Relaxed structures: FePSe

In FePSe, one P atom in 12 was replaced by Si, Te or Pb. All runs used one cell of 36 atoms, in which the atoms and the lattice relaxed.

Si substituting for P in FePSe (P21/c), 1 in 12, relaxed in r2SCAN:
36
Lattice="5.7204 5.692 -0.0059 2.2541 -5.7077 -5.3287 -3.4907 5.701 -5.3092" pbc="T T T"
Se 3.134 4.949 -9.675
Fe -0.373 -0.07 -9.497
Fe 2.501 2.767 -9.157
Se -1.042 2.103 -8.944
P 1.591 0.748 -8.639
P -0.597 4.932 -7.346
P 5.142 4.916 -7.338
Se 2.071 -2.135 -6.975
Se 2.018 3.554 -7.041
Fe 4.242 2.883 -6.854
Fe -1.501 2.885 -6.83
Fe 1.377 0.043 -6.455
Fe 1.375 5.729 -6.464
Se 3.585 0.717 -6.296
Se 3.582 6.408 -6.296
P 0.463 2.082 -5.962
P 6.203 2.076 -5.97
P 0.497 7.754 -5.992
P -1.713 3.608 -4.667
P 4.014 3.61 -4.686
Si 3.953 -2.027 -4.624
Se 0.9 -0.722 -4.34
Se 0.899 4.966 -4.345
Fe 3.074 0.006 -4.181
Fe 3.108 5.648 -4.188
Fe 0.249 2.806 -3.791
Fe 5.963 2.789 -3.802
Se 2.458 2.147 -3.637
Se 2.459 7.816 -3.637
P -0.653 0.765 -3.302
P 5.063 0.75 -3.325
P 2.899 4.929 -2.006
Se 5.514 3.566 -1.694
Fe 2.046 2.876 -1.523
Fe 4.856 5.741 -1.141
Se 1.349 0.721 -0.967

Si substituting for P in FePSe (P21/c), 1 in 12, relaxed in PBEsol:
36
Lattice="5.6689 5.6359 -0.0317 2.257 -5.6505 -5.285 -3.4352 5.6447 -5.2412" pbc="T T T"
Se 3.152 4.89 -9.571
Fe -0.319 -0.067 -9.413
Fe 2.552 2.737 -9.016
Se -0.978 2.082 -8.865
P 1.609 0.772 -8.538
P -0.544 4.862 -7.294
P 5.137 4.851 -7.3
Se 2.032 3.538 -6.954
Se 2.071 -2.103 -6.918
Fe -1.456 2.864 -6.769
Fe 4.239 2.861 -6.809
Fe 1.387 0.047 -6.387
Fe 1.38 5.685 -6.386
Se 3.584 0.718 -6.259
Se 3.572 6.361 -6.259
P 0.476 2.041 -5.892
P 6.161 2.033 -5.924
P 0.462 7.685 -5.886
Si 4.006 -2.023 -4.655
P 4.008 3.594 -4.671
P -1.665 3.597 -4.627
Se 0.916 -0.733 -4.293
Se 0.907 4.911 -4.297
Fe 3.075 -0.006 -4.172
Fe 3.105 5.588 -4.171
Fe 0.26 2.774 -3.751
Fe 5.925 2.757 -3.777
Se 2.453 2.107 -3.636
Se 2.467 7.728 -3.613
P -0.639 0.774 -3.254
P 5.017 0.762 -3.292
P 2.881 4.852 -2.019
Se 5.459 3.539 -1.688
Fe 1.995 2.854 -1.569
Fe 4.808 5.683 -1.137
Se 1.337 0.727 -0.981

Te substituting for P in FePSe (P21/c), 1 in 12, relaxed in r2SCAN:
36
Lattice="5.7506 5.7012 0.0594 2.21 -5.7219 -5.3824 -3.576 5.7163 -5.429" pbc="T T T"
Se 3.09 4.967 -9.783
Fe -0.454 -0.058 -9.613
Fe 2.49 2.762 -9.205
Se -1.271 2.003 -8.999
P 1.53 0.73 -8.73
P 5.097 4.937 -7.377
P -0.698 4.977 -7.417
Se 1.954 -2.14 -7.135
Se 1.986 3.572 -7.084
Fe -1.573 2.907 -6.908
Fe 4.193 2.894 -6.897
Fe 1.303 0.042 -6.553
Fe 1.294 5.752 -6.565
Se 3.517 0.731 -6.355
Se 3.521 6.425 -6.321
P 0.398 2.095 -6.052
P 0.426 7.79 -6.073
P 6.151 2.076 -6.003
P -1.754 3.621 -4.75
Te 3.98 -2.112 -4.683
P 3.988 3.616 -4.723
Se 0.843 -0.718 -4.413
Se 0.866 4.983 -4.415
Fe 3.042 0.039 -4.183
Fe 3.09 5.657 -4.198
Fe 0.197 2.814 -3.871
Fe 5.927 2.789 -3.824
Se 2.417 2.157 -3.692
Se 2.458 7.827 -3.644
P -0.703 0.757 -3.365
P 5.038 0.763 -3.3
P 2.898 4.951 -2.044
Se 5.524 3.573 -1.668
Fe 1.997 2.877 -1.593
Fe 4.843 5.744 -1.129
Se 1.318 0.72 -0.973

Te substituting for P in FePSe (P21/c), 1 in 12, relaxed in PBEsol:
36
Lattice="5.6962 5.6454 0.0314 2.2182 -5.6693 -5.3345 -3.5177 5.6615 -5.3489" pbc="T T T"
Se 3.112 4.902 -9.677
Fe -0.398 -0.062 -9.52
Fe 2.513 2.728 -9.099
Se -1.217 1.963 -8.898
P 1.547 0.737 -8.622
P -0.643 4.912 -7.345
P 5.102 4.87 -7.336
Se 1.972 -2.108 -7.058
Se 2.002 3.547 -7.004
Fe 4.191 2.867 -6.855
Fe -1.524 2.883 -6.839
Fe 1.325 0.043 -6.47
Fe 1.315 5.697 -6.483
Se 3.518 0.733 -6.309
Se 3.519 6.373 -6.278
P 0.408 2.056 -5.968
P 0.434 7.698 -5.987
P 6.111 2.036 -5.948
Te 3.973 -2.085 -4.66
P -1.7 3.604 -4.706
P 3.99 3.599 -4.709
Se 0.855 -0.723 -4.357
Se 0.88 4.922 -4.36
Fe 3.03 0.036 -4.165
Fe 3.082 5.598 -4.18
Fe 0.213 2.783 -3.815
Fe 5.891 2.759 -3.796
Se 2.412 2.13 -3.675
Se 2.455 7.739 -3.623
P -0.694 0.768 -3.305
P 4.992 0.77 -3.272
P 2.895 4.883 -2.05
Se 5.483 3.55 -1.667
Fe 1.985 2.852 -1.599
Fe 4.804 5.691 -1.123
Se 1.311 0.725 -0.978

Pb substituting for P in FePSe (P21/c), 1 in 12, relaxed in r2SCAN:
36
Lattice="5.7563 5.7212 0.0069 2.2911 -5.7723 -5.3813 -3.5463 5.7523 -5.3467" pbc="T T T"
Se 3.19 4.939 -9.735
Fe -0.369 -0.1 -9.559
Fe 2.654 2.706 -9.165
Se -1.189 1.982 -8.94
P 1.641 0.728 -8.707
P 5.183 4.92 -7.367
P -0.654 4.999 -7.378
Se 2.091 -2.178 -7.07
Se 2.047 3.56 -7.092
Fe -1.55 2.904 -6.861
Fe 4.29 2.885 -6.894
Fe 1.378 0.038 -6.512
Fe 1.358 5.767 -6.522
Se 3.599 0.72 -6.341
Se 3.584 6.433 -6.316
P 0.453 2.092 -6.023
P 6.255 2.055 -6.02
P 0.468 7.815 -6.031
Pb 4.026 -2.049 -4.655
P -1.727 3.637 -4.698
P 4.042 3.635 -4.737
Se 0.891 -0.719 -4.376
Se 0.895 4.998 -4.39
Fe 3.025 0.122 -4.196
Fe 3.127 5.674 -4.209
Fe 0.23 2.831 -3.848
Fe 5.98 2.776 -3.819
Se 2.457 2.201 -3.711
Se 2.509 7.854 -3.635
P -0.667 0.764 -3.339
P 5.057 0.766 -3.33
P 2.919 4.945 -2.041
Se 5.547 3.569 -1.696
Fe 2.053 2.865 -1.648
Fe 4.88 5.759 -1.144
Se 1.346 0.727 -0.98

Pb substituting for P in FePSe (P21/c), 1 in 12, relaxed in PBEsol:
36
Lattice="5.707 5.6619 -0.023 2.3027 -5.7159 -5.3342 -3.4888 5.6933 -5.2647" pbc="T T T"
Se 3.218 4.872 -9.626
Fe -0.309 -0.103 -9.463
Fe 2.688 2.674 -9.05
Se -1.13 1.947 -8.84
P 1.658 0.738 -8.6
P -0.596 4.927 -7.305
P 5.194 4.85 -7.325
Se 2.106 -2.144 -7.005
Se 2.075 3.537 -7.004
Fe -1.498 2.879 -6.785
Fe 4.294 2.856 -6.85
Fe 1.401 0.036 -6.436
Fe 1.384 5.708 -6.439
Se 3.605 0.718 -6.297
Se 3.587 6.379 -6.273
P 6.224 2.012 -5.97
P 0.47 2.049 -5.943
P 0.477 7.718 -5.94
P -1.676 3.623 -4.651
P 4.046 3.616 -4.718
Pb 4.028 -2.039 -4.637
Se 0.906 -0.729 -4.324
Se 0.911 4.938 -4.335
Fe 3.02 0.113 -4.176
Fe 3.124 5.613 -4.189
Fe 5.95 2.748 -3.797
Fe 0.247 2.798 -3.796
Se 2.455 2.171 -3.697
Se 2.516 7.761 -3.61
P -0.652 0.775 -3.282
P 5.019 0.772 -3.307
P 2.914 4.873 -2.046
Fe 2.031 2.84 -1.655
Se 5.507 3.545 -1.696
Fe 4.844 5.702 -1.141
Se 1.341 0.734 -0.985
